Relaxed structures: WP2

In WP2, one W atom in 12 was replaced by Li or Zn. All runs used one cell of 36 atoms, in which the atoms and the lattice relaxed.

Li substituting for W in WP2 (Cmc21), 1 in 12, relaxed in r2SCAN:
36
Lattice="4.7571 -5.6146 4.9962 -4.7571 5.6188 5.0009 -4.7571 -5.6146 4.9962" pbc="T T T"
P -1.586 -0.794 1.916
P -1.586 -2.256 3.502
P 1.601 -2.219 3.501
P -3.202 3.359 3.484
P -3.108 -4.825 4.435
P -0.063 -4.825 4.435
P 3.171 -4.799 4.419
P -1.586 0.792 4.395
W -3.165 -1.044 5.02
W -0.007 -1.044 5.02
W -4.764 4.58 5.011
P -3.159 -3.316 5.976
P -0.012 -3.316 5.976
P -4.762 2.233 5.963
P -3.231 -6.444 6.844
P 0.059 -6.444 6.844
P -4.751 -0.766 6.928
P -1.586 -0.767 6.981
W -4.745 -4.583 7.495
W 1.574 -4.583 7.495
Li -1.586 -4.522 7.469
W -6.343 1.054 7.503
W -3.169 1.066 7.523
P -0.016 -7.834 8.497
P -4.727 -2.256 8.48
P -1.586 -2.269 8.559
P -3.186 -4.887 9.386
P 0.015 -4.887 9.386
W -1.586 -6.656 10.04
W -6.343 -1.071 9.994
W -3.164 -1.035 10.007
P -1.586 -8.95 10.985
P -6.343 -3.375 10.991
P -3.167 -3.382 10.959
P -3.178 -6.38 11.924
W -4.759 -4.548 12.519

Li substituting for W in WP2 (Cmc21), 1 in 12, relaxed in PBEsol:
36
Lattice="4.7036 -5.5916 4.9579 -4.7036 5.5953 4.962 -4.7036 -5.5916 4.9579" pbc="T T T"
P -1.568 -0.807 1.9
P -1.568 -2.274 3.485
P 1.579 -2.237 3.481
P -3.163 3.316 3.461
P -3.078 -4.795 4.405
P -0.058 -4.795 4.405
P 3.136 -4.772 4.388
P -1.568 0.799 4.363
W -3.131 -1.031 4.976
W -0.005 -1.031 4.976
P -3.115 -3.278 5.947
P -0.021 -3.278 5.947
P -4.709 2.252 5.921
P -3.186 -6.419 6.8
P 0.05 -6.419 6.8
P -4.698 -0.771 6.876
P -1.568 -0.776 6.927
W -4.694 -4.567 7.429
W 1.558 -4.567 7.429
Li -1.568 -4.534 7.388
W -6.272 1.048 7.438
W -3.136 1.062 7.461
P -0.012 -7.829 8.439
P -4.676 -2.276 8.419
P -1.568 -2.301 8.492
P -3.138 -4.851 9.305
P 0.002 -4.851 9.305
W -6.272 -1.063 9.91
W -3.13 -1.03 9.919
W -0.006 -1.03 9.919
W -1.568 -6.622 9.954
P -1.568 -8.886 10.907
P -6.272 -3.333 10.912
P -3.13 -3.34 10.878
P -3.142 -6.363 11.834
W -4.703 -4.53 12.419

Zn substituting for W in WP2 (Cmc21), 1 in 12, relaxed in r2SCAN:
36
Lattice="4.7915 -5.6156 5.0037 -4.7915 5.6084 4.9956 -4.7915 -5.6156 5.0037" pbc="T T T"
P -1.597 -0.806 1.928
P -1.597 -2.266 3.52
P 1.618 -2.228 3.508
P -3.209 3.347 3.495
P -3.151 -4.838 4.426
P -0.043 -4.838 4.426
P 3.194 -4.819 4.432
P -1.597 0.767 4.419
W -3.198 -1.057 5.029
W 0.004 -1.057 5.029
W -4.797 4.56 5.014
P -3.303 -3.328 5.956
P 0.108 -3.328 5.956
P -4.798 2.213 5.969
P -3.261 -6.447 6.864
P 0.066 -6.447 6.864
P -4.79 -0.782 6.936
P -1.597 -0.775 6.966
Zn -1.597 -4.288 7.325
W -4.805 -4.596 7.511
W 1.611 -4.596 7.511
W -6.389 1.039 7.512
W -3.191 1.043 7.522
P -0.021 -7.843 8.511
P -4.777 -2.269 8.499
P -1.597 -2.23 8.571
P -3.212 -4.908 9.397
P 0.018 -4.908 9.397
W -6.389 -1.07 10.016
W -3.188 -1.056 10.018
W -1.597 -6.673 10.053
P -1.597 -8.964 11.003
P -6.389 -3.385 11.01
P -3.188 -3.403 10.973
P -3.196 -6.397 11.94
W -4.795 -4.572 12.526

Zn substituting for W in WP2 (Cmc21), 1 in 12, relaxed in PBEsol:
36
Lattice="4.7386 -5.593 4.9675 -4.7386 5.5814 4.9544 -4.7386 -5.593 4.9675" pbc="T T T"
P -1.58 -0.818 1.912
P -1.58 -2.281 3.504
P 1.597 -2.246 3.491
P -3.169 3.305 3.473
P -3.124 -4.806 4.394
P -0.035 -4.806 4.394
P 3.159 -4.791 4.401
P -1.58 0.776 4.391
W -3.163 -1.044 4.986
W 0.004 -1.044 4.986
W -4.744 4.54 4.962
P -3.269 -3.288 5.923
P 0.11 -3.288 5.923
P -4.746 2.232 5.927
P -3.226 -6.425 6.824
P 0.067 -6.425 6.824
P -4.738 -0.787 6.885
P -1.58 -0.791 6.916
Zn -1.58 -4.371 7.228
W -4.757 -4.578 7.45
W 1.598 -4.578 7.45
W -6.318 1.033 7.449
W -3.157 1.037 7.459
P -4.729 -2.288 8.441
P -0.017 -7.839 8.459
P -1.58 -2.277 8.504
P -3.168 -4.871 9.319
P 0.009 -4.871 9.319
W -6.318 -1.059 9.938
W -3.154 -1.053 9.929
W -1.58 -6.637 9.967
P -1.58 -8.898 10.927
P -3.152 -3.361 10.894
P -6.318 -3.341 10.934
P -3.16 -6.38 11.853
W -4.741 -4.556 12.426
